Computed properties of SiGe5P8 (Pm)

This crystal was modelled from Si3N4 (P63/m) by replacing 83.3% of the Si by Ge in an ordered pattern, then replacing N by P.

Method
We optimised the atoms and lattice with plane-wave PBEsol in VASP, keeping the symmetry. We then ran the hybrid HSE06 (VASP) on the result. For comparison we relaxed it with the machine-learned potential PET-MAD-S 1.6.

Computing times, on virtual CPUs of a shared server
Method | k-points | One run
PBEsol (VASP) | 4×9×4 | 2.9 min on 8 CPUs
r2SCAN+rVV10 (VASP) | 4×9×4 | 6.9 min on 6 CPUs
HSE06 (VASP) | 2×5×2 | 10 min on 8 CPUs
PET-MAD-S 1.6 | n/a | under 1 s on 1 CPU
One run is the wall time to compute the 14-atom cell from scratch, at fixed geometry with those k-points, plus any analysis of its bands, orbitals and charges, which differs between methods.

An atom moved by 0.8 Å as the cell relaxed, so its bonds may not be those that it was built with. A machine-learned potential finds that this structure, once disturbed, distorts and gains at least 30 meV per atom. The formation energy's elemental references include orthorhombic P.

Structure
The crystal is monoclinic (Pm). Its primitive cell in POSCAR format:
SiGe5P8
1.0
9.8861 0.0777 0
0 0 3.7372
-5.0106 -8.4571 0
P Ge Si
8 5 1
Direct
0.6802 0.75 0.3377
0.3151 0.25 0.6419
0.3593 0.75 0.3835
0.4146 0.25 0.0309
0.9653 0.25 0.3487
0.0417 0.75 0.7913
0.6479 0.25 0.597
0.5889 0.75 0.9463
0.4051 0.75 0.1717
0.1801 0.25 0.7758
0.21 0.25 0.3688
0.8156 0.75 0.2048
0.5911 0.25 0.8025
0.785 0.75 0.599

Properties
Method | Band gap (eV) | Formation energy (eV/atom) | Volume per atom (Å³)
PBEsol | 0.00 | 0.205 | 22.21
HSE06 | 0.18 | n/a | n/a
PET-MAD-S 1.6 | n/a | 0.200 | 22.92

It has no band gap in PBEsol.

Stability
At 0 K, PET-MAD-S 1.6 finds it unstable, with imaginary vibration at the zone centre (down to 128i cm⁻¹). In PBEsol it is unstable against its elements.